Relaxed structures: Ti2Pt3

Superlattices of Ti2Pt3 and Ti2Ni3 were built with (001) interfaces. Each has n planes of Pt and then n of Ni, and n was varied. Each stands free: its atoms and lattice relaxed, so the two kinds of layer share one in-plane lattice. The two pure crystals are given unstrained, in the same structure.

Ti4Ni3Pt3 (Amm2), 1 + 1 superlattice, relaxed in PBEsol:
{"group": "Amm2", "cell": {"a": 4.399, "b": 13.744, "c": 4.636}, "sites": [["Ni", "2a", 0, 0, 0.684], ["Ni", "4d", 0, 0.1938, 0.6959], ["Pt", "2b", 0.5, 0, 0.3029], ["Pt", "4e", 0.5, 0.2001, 0.301], ["Ti", "4d", 0, 0.1093, 0.2265], ["Ti", "4e", 0.5, 0.106, 0.7831]]}

Ti4Ni3Pt3 (Amm2), 1 + 1 superlattice, relaxed in HSE06:
{"group": "Amm2", "cell": {"a": 4.436, "b": 13.926, "c": 4.604}, "sites": [["Ni", "2a", 0, 0, 0.6882], ["Ni", "4d", 0, 0.1903, 0.7106], ["Pt", "2b", 0.5, 0, 0.2955], ["Pt", "4e", 0.5, 0.1982, 0.2845], ["Ti", "4d", 0, 0.1095, 0.2388], ["Ti", "4e", 0.5, 0.1077, 0.7742]]}

Ti4Ni3Pt3 (C2/m), 2 + 2 superlattice, relaxed in PBEsol:
{"group": "C2/m", "cell": {"a": 4.608, "b": 13.829, "c": 8.783, "beta": 92.52}, "sites": [["Ni", "4i", 0.1729, 0.5, 0.8794], ["Ni", "8j", 0.1819, 0.2995, 0.8839], ["Pt", "4i", 0.2202, 0.5, 0.3818], ["Pt", "8j", 0.2195, 0.3037, 0.3632], ["Ti", "8j", 0.2234, 0.1075, 0.8883], ["Ti", "8j", 0.2306, 0.1085, 0.3618]]}

Ti4Ni3Pt3 (C2/m), 2 + 2 superlattice, relaxed in HSE06:
{"group": "C2/m", "cell": {"a": 4.58, "b": 13.986, "c": 8.862, "beta": 93.84}, "sites": [["Ni", "4i", 0.1666, 0.5, 0.3805], ["Ni", "8j", 0.1976, 0.3041, 0.3836], ["Pt", "4i", 0.236, 0.5, 0.8861], ["Pt", "8j", 0.2442, 0.3048, 0.8639], ["Ti", "8j", 0.2289, 0.1081, 0.3879], ["Ti", "8j", 0.2489, 0.109, 0.8616]]}

Ti2Ni3 (Cmcm), relaxed in HSE06:
{"group": "Cmcm", "cell": {"a": 13.277, "b": 4.396, "c": 4.311}, "sites": [["Ni", "4c", 0, 0.2957, 0.25], ["Ni", "8g", 0.198, 0.282, 0.25], ["Ti", "8g", 0.1099, 0.2366, 0.75]]}
